Relaxed structures: Y8CGe3Te4

One point defect at a time was put into Y8CGe3Te4: Te vacancy (site 1 of 2); Te vacancy (site 2 of 2); Y interstitial. The perfect cell has 32 atoms. Its lattice was held, and the atoms relaxed.

A neutral Te vacancy (site 1 of 2) in Y8CGe3Te4 (R-3m), 32-atom cell, relaxed in r2SCAN:
{"group": "R-3m", "cell": {"a": 8.312, "c": 42.411}, "sites": [["C", "6c", 0, 0, 0.2503], ["Ge", "18h", 0.0019, 0.501, 0.7494], ["Te", "3b", 0, 0, 0.5], ["Te", "9d", 0, 0.5, 0.5], ["Te", "9e", 0, 0.5, 0], ["Y", "6c", 0, 0, 0.1199], ["Y", "6c", 0, 0, 0.3802], ["Y", "18h", 0.0108, 0.5054, 0.8806], ["Y", "18h", 0.0435, 0.5217, 0.3862]]}

A neutral Te vacancy (site 1 of 2) in Y8CGe3Te4 (R-3m), 32-atom cell, relaxed in PBEsol:
{"group": "R-3m", "cell": {"a": 8.191, "c": 41.806}, "sites": [["C", "6c", 0, 0, 0.2499], ["Ge", "18h", 0.0022, 0.5011, 0.7494], ["Te", "3b", 0, 0, 0.5], ["Te", "9d", 0, 0.5, 0.5], ["Te", "9e", 0, 0.5, 0], ["Y", "6c", 0, 0, 0.1205], ["Y", "6c", 0, 0, 0.3797], ["Y", "18h", 0.0135, 0.5068, 0.8805], ["Y", "18h", 0.0433, 0.5216, 0.3856]]}

A neutral Te vacancy (site 1 of 2) in Y8CGe3Te4 (R-3m), 32-atom cell, relaxed in r2SCAN+rVV10:
{"group": "R-3m", "cell": {"a": 8.274, "c": 42.24}, "sites": [["C", "6c", 0, 0, 0.2503], ["Ge", "18h", 0.002, 0.501, 0.7494], ["Te", "3b", 0, 0, 0.5], ["Te", "9d", 0, 0.5, 0.5], ["Te", "9e", 0, 0.5, 0], ["Y", "6c", 0, 0, 0.12], ["Y", "6c", 0, 0, 0.38], ["Y", "18h", 0.0119, 0.506, 0.8807], ["Y", "18h", 0.0419, 0.521, 0.3857]]}

A neutral Te vacancy (site 2 of 2) in Y8CGe3Te4 (R-3m), 32-atom cell, spin-polarized, relaxed in r2SCAN:
{"group": "C2/m", "cell": {"a": 14.397, "b": 8.312, "c": 14.929, "beta": 108.75}, "sites": [["C", "4i", 0.2482, 0, 0.7476], ["Ge", "4i", 0.2493, 0.5, 0.7482], ["Ge", "8j", 0, 0.2489, 0.2517], ["Te", "2a", 0, 0, 0], ["Te", "2b", 0, 0.5, 0], ["Te", "2d", 0, 0.5, 0.5], ["Te", "4e", 0.25, 0.25, 0], ["Te", "4f", 0.25, 0.25, 0.5], ["Y", "4i", 0.1201, 0.5, 0.86], ["Y", "4i", 0.1205, 0, 0.3587], ["Y", "4i", 0.128, 0.5, 0.3533], ["Y", "4i", 0.1281, 0, 0.8523], ["Y", "8j", 0.1367, 0.2641, 0.1467], ["Y", "8j", 0.1398, 0.2319, 0.6491]]}

A neutral Te vacancy (site 2 of 2) in Y8CGe3Te4 (R-3m), 32-atom cell, spin-polarized, relaxed in PBEsol:
{"group": "C2/m", "cell": {"a": 14.188, "b": 8.191, "c": 14.716, "beta": 108.75}, "sites": [["C", "4i", 0.2482, 0, 0.7478], ["Ge", "4i", 0.2485, 0.5, 0.7466], ["Ge", "8j", 0.0002, 0.2491, 0.2516], ["Te", "2a", 0, 0, 0], ["Te", "2b", 0, 0.5, 0], ["Te", "2d", 0, 0.5, 0.5], ["Te", "4e", 0.25, 0.25, 0], ["Te", "4f", 0.25, 0.25, 0.5], ["Y", "4i", 0.1205, 0, 0.3618], ["Y", "4i", 0.1207, 0.5, 0.8617], ["Y", "4i", 0.1287, 0, 0.8534], ["Y", "4i", 0.1293, 0.5, 0.3544], ["Y", "8j", 0.1377, 0.2656, 0.1466], ["Y", "8j", 0.1389, 0.229, 0.6473]]}

A neutral Te vacancy (site 2 of 2) in Y8CGe3Te4 (R-3m), 32-atom cell, spin-polarized, relaxed in r2SCAN+rVV10:
{"group": "C2/m", "cell": {"a": 14.331, "b": 8.274, "c": 14.868, "beta": 108.74}, "sites": [["C", "4i", 0.2484, 0, 0.7477], ["Ge", "4i", 0.2491, 0.5, 0.7477], ["Ge", "8j", 0.0001, 0.2489, 0.2517], ["Te", "2a", 0, 0, 0], ["Te", "2b", 0, 0.5, 0], ["Te", "2d", 0, 0.5, 0.5], ["Te", "4e", 0.25, 0.25, 0], ["Te", "4f", 0.25, 0.25, 0.5], ["Y", "4i", 0.1202, 0.5, 0.8602], ["Y", "4i", 0.1204, 0, 0.3595], ["Y", "4i", 0.128, 0, 0.8526], ["Y", "4i", 0.1282, 0.5, 0.3535], ["Y", "8j", 0.137, 0.2643, 0.1467], ["Y", "8j", 0.1392, 0.2317, 0.6483]]}

A neutral Y interstitial in Y8CGe3Te4 (R-3m), 32-atom cell, spin-polarized, relaxed in r2SCAN:
33
Lattice="-8.3122 0 0 -4.1561 -7.1986 0 4.1561 -2.3995 14.1369" pbc="T T T"
Te -2.143 -3.654 -0.001
Te -4.236 -0.029 -0.001
Te -3.984 -7.099 0.398
Y -8.342 -4.816 1.987
Y -4.184 -4.572 2.126
Y -6.052 -1.338 2.126
Y -2.267 -1.309 2.097
Ge -6.255 -6.007 3.508
Ge -2.098 -6.01 3.53
C -4.16 -2.402 3.503
Ge -0.018 -2.413 3.508
Y -8.326 -7.371 4.938
Y -6.031 -3.482 4.88
Y -2.235 -3.525 4.938
Y -4.191 -7.219 5.058
Te -8.082 -4.666 6.789
Te -4.198 -4.818 7.027
Te -2.156 -1.245 7.018
Te 2.041 -1.227 7.027
Y -1.714 -5.788 8.438
Y -6.175 -6.175 9.129
Y -4.277 -2.469 9.056
Y -0.122 -2.26 9.129
C -4.837 -7.592 10.341
Ge -0.237 -7.235 10.571
Ge -2.228 -3.787 10.571
Ge 1.971 -3.661 10.593
Y -3.006 -6.534 11.069
Y -6.2 -8.379 11.989
Y -0.063 -4.835 12.18
Y -1.833 -8.824 12.529
Y -4.402 -4.374 12.529
Te -2.176 -6.055 14.074

A neutral Y interstitial in Y8CGe3Te4 (R-3m), 32-atom cell, spin-polarized, relaxed in PBEsol:
33
Lattice="-8.1914 0 0 -4.0957 -7.0939 0 4.0957 -2.3646 13.9354" pbc="T T T"
Te -3.907 -6.985 0.445
Y -8.22 -4.746 1.934
Y -2.243 -1.295 2.043
Y -4.131 -4.482 2.083
Y -5.947 -1.336 2.083
Ge -6.167 -5.923 3.46
Ge -2.072 -5.925 3.466
C -4.091 -2.362 3.455
Ge -0.021 -2.379 3.46
Y -5.932 -3.425 4.807
Y -8.214 -7.282 4.873
Y -2.222 -3.472 4.873
Y -4.132 -7.115 5.007
Te -7.963 -4.597 6.672
Te -4.153 -4.744 6.922
Te -6.185 -1.225 6.922
Te -2.122 -1.225 6.918
Y -1.706 -5.714 8.306
Y -4.206 -2.428 8.905
Y -6.089 -6.071 8.979
Y -0.111 -2.238 8.979
C -4.788 -7.493 10.182
Ge -0.238 -7.117 10.418
Ge -2.187 -3.742 10.418
Ge 1.949 -3.604 10.434
Y -2.973 -6.446 10.95
Y -6.121 -8.263 11.83
Y -0.046 -4.756 12.04
Y -1.779 -8.696 12.377
Y -4.325 -4.287 12.377
Te -2.146 -5.968 13.875
Te 1.989 -5.976 13.93
Te -0.085 -2.383 13.93

A neutral Y interstitial in Y8CGe3Te4 (R-3m), 32-atom cell, spin-polarized, relaxed in r2SCAN+rVV10:
33
Lattice="-8.2743 0 0 -4.1371 -7.1657 0 4.1371 -2.3886 14.0801" pbc="T T T"
Te -2.133 -3.64 -0.001
Te -4.218 -0.027 -0.001
Te -3.963 -7.065 0.399
Y -8.305 -4.795 1.974
Y -4.166 -4.55 2.115
Y -6.023 -1.333 2.115
Y -2.255 -1.302 2.082
Ge -6.226 -5.981 3.494
Ge -2.09 -5.984 3.514
C -4.139 -2.39 3.49
Ge -0.018 -2.402 3.494
Y -8.289 -7.338 4.923
Y -6.004 -3.466 4.863
Y -2.225 -3.51 4.923
Y -4.173 -7.186 5.043
Te -8.047 -4.646 6.762
Te -4.183 -4.795 6.999
Te -2.146 -1.239 6.99
Te 2.03 -1.225 6.999
Y -1.714 -5.767 8.408
Y -4.254 -2.456 9.014
Y -6.149 -6.14 9.085
Y -0.118 -2.255 9.085
C -4.815 -7.557 10.297
Ge -0.233 -7.201 10.529
Ge -2.215 -3.768 10.529
Ge 1.963 -3.644 10.547
Y -2.991 -6.504 11.031
Y -6.174 -8.342 11.948
Y -0.06 -4.812 12.137
Y -1.824 -8.781 12.479
Y -4.379 -4.355 12.479
Te -2.165 -6.027 14.021
